Orthorhombic ZnLuNO from first principles

This crystal was derived from MgLaNO (Pmc21) by replacing La by Lu, then replacing Mg by Zn.

r2SCAN: meta-GGA DFT (our DFT code), gave the structure
HSE06: hybrid DFT (our DFT code), at the r2SCAN geometry
PBEsol: plane-wave DFT (our DFT code), relaxed for itself

Computing times, on virtual CPUs of a shared AMD EPYC server
Method | k-points | One run
r2SCAN (our DFT code) | 6×4×5 | 31 s on 1 CPU
PBEsol (our DFT code) | 6×4×5 | 27 s on 1 CPU
r2SCAN+D4 (our DFT code) | 6×4×5 | 17 s on 1 CPU
r2SCAN-L (VASP) | 6×4×5 | not given
HSE06 (our DFT code) | 4×2×3 | 28 s on 1 CPU
DD-RSH-CAM (VASP) | 4×2×3 | not given
One run is the wall time to compute the 8-atom cell from scratch, at fixed geometry with those k-points, plus any analysis of its bands, orbitals and charges, which differs between methods. One run of DD-RSH-CAM (VASP) leaves out the run for its permittivity.

The crystal is orthorhombic (Pmma). Its primitive cell in extended XYZ format, in Å:
8
Lattice="3.7111 0 0 0 6.0724 0 0 0 4.7457" pbc="T T T"
N 0 1.073 2.183
N 0 4.999 4.556
O 1.856 2.161 4.556
O 1.856 3.912 2.183
Zn 1.856 1.899 2.183
Zn 1.856 4.173 4.556
Lu 0 1.149 4.556
Lu 0 4.923 2.183

Lu has 3 N at 2.22 to 2.37 and 2 O at 2.11 Å; Zn has 2 N at 2.03 and 3 O at 2.01 to 2.39 Å.

Property | r2SCAN | HSE06 | PBEsol
Band gap (eV) | 1.33 | 2.18 | 0.92
Formation energy (eV/atom) | −1.850 | n/a | −1.690
Volume per atom (Å³) | 13.37 | n/a | 13.20
Bulk modulus (GPa) | n/a | n/a | 143
Harmonic-mean electron mass (m_e) | 0.257 | n/a | 0.242
Harmonic-mean hole mass (m_e) | 0.69 | n/a | 0.67

In r2SCAN the gap is indirect; the valence edge is mainly N p. The hybrid DD-RSH-CAM in the program VASP disagrees on the band gap, giving 2.81 eV. Local-orbital PBEsol+D3(BJ) in the program SIESTA has no result, as its relaxation didn't settle in 14 steps. Local-orbital PBEsol in the program CP2K has no result, as it failed a test of convergence.

At 0 K, r2SCAN finds it unstable, with imaginary vibration at the zone centre (down to 86i cm⁻¹).